Relaxed structures: Rb3SbBr6

Hydrostatic pressure was applied to Rb3SbBr6. The atoms and the lattice relaxed at each pressure.

Rb3SbBr6 (Fm-3m), at 1.5 GPa, relaxed in r2SCAN (VASP):
{"group": "Fm-3m", "cell": {"a": 11.649}, "sites": [["Br", "24e", 0, 0, 0.2359], ["Rb", "4b", 0, 0, 0.5], ["Rb", "8c", 0.25, 0.25, 0.25], ["Sb", "4a", 0, 0, 0]]}

Rb3SbBr6 (Fm-3m), at 1.5 GPa, relaxed in PBEsol (ABINIT):
{"group": "Fm-3m", "cell": {"a": 11.558}, "sites": [["Br", "24e", 0, 0, 0.2364], ["Rb", "4b", 0, 0, 0.5], ["Rb", "8c", 0.25, 0.25, 0.25], ["Sb", "4a", 0, 0, 0]]}

Rb3SbBr6 (Fm-3m), at 3 GPa, relaxed in r2SCAN (VASP):
{"group": "Fm-3m", "cell": {"a": 11.423}, "sites": [["Br", "24e", 0, 0, 0.2378], ["Rb", "4b", 0, 0, 0.5], ["Rb", "8c", 0.25, 0.25, 0.25], ["Sb", "4a", 0, 0, 0]]}

Rb3SbBr6 (Fm-3m), at 3 GPa, relaxed in PBEsol (ABINIT):
{"group": "Fm-3m", "cell": {"a": 11.331}, "sites": [["Br", "24e", 0, 0, 0.2384], ["Rb", "4b", 0, 0, 0.5], ["Rb", "8c", 0.25, 0.25, 0.25], ["Sb", "4a", 0, 0, 0]]}

Rb3SbBr6 (Fm-3m), at 6 GPa, relaxed in r2SCAN (VASP):
{"group": "Fm-3m", "cell": {"a": 11.104}, "sites": [["Br", "24e", 0, 0, 0.2402], ["Rb", "4b", 0, 0, 0.5], ["Rb", "8c", 0.25, 0.25, 0.25], ["Sb", "4a", 0, 0, 0]]}

Rb3SbBr6 (Fm-3m), at 6 GPa, relaxed in PBEsol (ABINIT):
{"group": "Fm-3m", "cell": {"a": 11.013}, "sites": [["Br", "24e", 0, 0, 0.2408], ["Rb", "4b", 0, 0, 0.5], ["Rb", "8c", 0.25, 0.25, 0.25], ["Sb", "4a", 0, 0, 0]]}
